Relaxed structures: GeSiO4

Hydrostatic pressure was applied to GeSiO4. The atoms and the lattice relaxed at each pressure.

GeSiO4 (P21), at 3 GPa, relaxed in PBEsol (VASP):
{"group": "P2_1", "cell": {"a": 4.792, "b": 4.803, "c": 6.692, "beta": 90.08}, "sites": [["Ge", "2a", 0.0841, 0.3282, 0.8705], ["O", "2a", 0.0278, 0.6857, 0.9024], ["O", "2a", 0.0822, 0.7115, 0.3456], ["O", "2a", 0.4374, 0.2648, 0.8288], ["O", "2a", 0.4783, 0.3424, 0.4272], ["Si", "2a", 0.4156, 0.6673, 0.3796]]}

GeSiO4 (P21), at 6 GPa, relaxed in PBEsol (VASP):
{"group": "P2_1", "cell": {"a": 4.672, "b": 4.672, "c": 6.517, "beta": 90.32}, "sites": [["Ge", "2a", 0.0946, 0.8385, 0.87], ["O", "2a", 0.029, 0.2052, 0.8956], ["O", "2a", 0.0638, 0.2103, 0.3546], ["O", "2a", 0.4572, 0.769, 0.835], ["O", "2a", 0.4737, 0.8206, 0.4175], ["Si", "2a", 0.4055, 0.1564, 0.3801]]}

GeSiO4 (P21), at 12 GPa, relaxed in PBEsol (VASP):
{"group": "P2_1", "cell": {"a": 4.495, "b": 4.477, "c": 6.381, "beta": 90.67}, "sites": [["Ge", "2a", 0.1077, 0.8522, 0.8695], ["O", "2a", 0.026, 0.232, 0.8883], ["O", "2a", 0.0402, 0.2144, 0.3647], ["O", "2a", 0.4719, 0.792, 0.4073], ["O", "2a", 0.4824, 0.7676, 0.8418], ["Si", "2a", 0.3925, 0.1419, 0.3804]]}
